Relaxed structures: HgGa2S4

In HgGa2S4, a fraction x of the Ga atoms was replaced by Al. Every composition used one cell of 7 atoms with 2 of these sites, and the atoms and the lattice relaxed.

HgGa2S4 (I-4), relaxed in LDA (Quantum ESPRESSO):
{"group": "I-4", "cell": {"a": 5.431, "c": 10.147}, "sites": [["Ga", "2b", 0, 0, 0.5], ["Ga", "2d", 0, 0.5, 0.75], ["Hg", "2a", 0, 0, 0], ["S", "8g", 0.2234, 0.2375, 0.3602]]}

HgAlGaS4 (I-4), relaxed in PBEsol (VASP):
{"group": "I-4", "cell": {"a": 5.521, "c": 10.164}, "sites": [["Al", "2d", 0, 0.5, 0.75], ["Ga", "2b", 0, 0, 0.5], ["Hg", "2a", 0, 0, 0], ["S", "8g", 0.2284, 0.2307, 0.3607]]}

HgAlGaS4 (I-4), relaxed in LDA (Quantum ESPRESSO):
{"group": "I-4", "cell": {"a": 5.443, "c": 10.078}, "sites": [["Al", "2d", 0, 0.5, 0.75], ["Ga", "2b", 0, 0, 0.5], ["Hg", "2a", 0, 0, 0], ["S", "8g", 0.2258, 0.2345, 0.3596]]}

HgAl2S4 (I-4), relaxed in LDA (Quantum ESPRESSO):
{"group": "I-4", "cell": {"a": 5.428, "c": 10.136}, "sites": [["Al", "2b", 0, 0, 0.5], ["Al", "2d", 0, 0.5, 0.75], ["Hg", "2a", 0, 0, 0], ["S", "8g", 0.2258, 0.2314, 0.3613]]}
